Pd2VMo2Se10 (P-3m1)

Pd2VMo2Se10 was built from Sn2VMo2S10 (P-3m1; itself made from SnS2 by substitution) by replacing S by Se, then replacing Sn by Pd.

Our DFT code relaxed the cell in rVV10, with our DFT code's soft PAW datasets, plane waves to 420 eV, Gaussian smearing of 0.1 eV. That geometry also served for the hybrid HSE06 (our DFT code) and r2SCAN+rVV10 (VASP).

Computing times, on virtual CPUs of a shared AMD EPYC server
Method | k-points | One run
rVV10 (our DFT code) | 10×10×1 | 40 s on 2 CPUs
r2SCAN+rVV10 (VASP) | 10×10×1 | not given
HSE06 (our DFT code) | 10×10×1 | 2.5 min on 16 CPUs
HSE06 (VASP) | 6×6×1 | not given
PBEsol+DMFT (w2dynamics) | 10×10×1 | not given
One run is the wall time to compute the 15-atom cell from scratch, at fixed geometry with those k-points, plus any analysis of its bands, orbitals and charges, which differs between methods. DMFT's k-points and times are for primitive cells, which can have fewer atoms, and one run covers its bands and all the iterations of its loop.

A machine-learned potential finds that this structure, once disturbed, distorts and gains at least 57 meV per atom. HSE06 tends to make a metal's bands too wide and its moments too large, so a GGA is often nearer to measurement. The density of states is a broadened average over interpolated bands, and can be 20% or more from the value at the Fermi level itself. The spins were started parallel, and another order may lie lower. The geometry comes from the rVV10 functional, which tends to make lattice constants too large, by up to about 3%. A review of the runs doubts the spin moment per atom from HSE06 (VASP), as the run may have ended in a false, metastable or unconverged electronic or spin state.

The crystal is trigonal (P-3m1). Its primitive cell in fractional coordinates:
a, b, c = 3.57, 3.57, 29.214 Å; α, β, γ = 90°, 90°, 120°
Se 0.3333 0.6667 0.0514
Se 0.6667 0.3333 0.1498
Se 0.3333 0.6667 0.2599
Se 0.6667 0.3333 0.3561
Se 0.3333 0.6667 0.4571
Se 0.6667 0.3333 0.5429
Se 0.3333 0.6667 0.6439
Se 0.6667 0.3333 0.7401
Se 0.3333 0.6667 0.8502
Se 0.6667 0.3333 0.9486
V 0 0 0
Mo 0 0 0.2047
Mo 0 0 0.7953
Pd 0 0 0.4068
Pd 0 0 0.5932

Property | Method and value
Formation energy (eV/atom) | rVV10 gives −0.322
Spin moment per atom (μB) | rVV10 gives 0.08, HSE06 gives 0.08, r2SCAN+rVV10 gives 0.08
Volume per atom (Å³) | rVV10 gives 21.50
Density of states within 0.4 eV of E_F (states/eV per atom) | rVV10 gives 0.67, HSE06 gives 0.33, r2SCAN+rVV10 gives 0.58

It has no band gap in rVV10, and the states at the Fermi level are mainly Se p, Mo d and V d. It has none in HSE06 either. Dynamical mean-field theory (PBEsol+DMFT in w2dynamics; U = 3.2 eV and J = 0.53 eV on Mo d; U = 5.1 eV and J = 0.7 eV on Pd d; U = 4.9 eV and J = 0.64 eV on V d; a static U of 3 eV on Se p) describes the paramagnet at 600 K. Such results depend on U and J, and some true Mott insulators stay metals. The paramagnet is a metal whose quasiparticles are damped, so its mass enhancement is rough. It has a mass enhancement of 1.7 and unscreened d moments of up to 1.2 μB.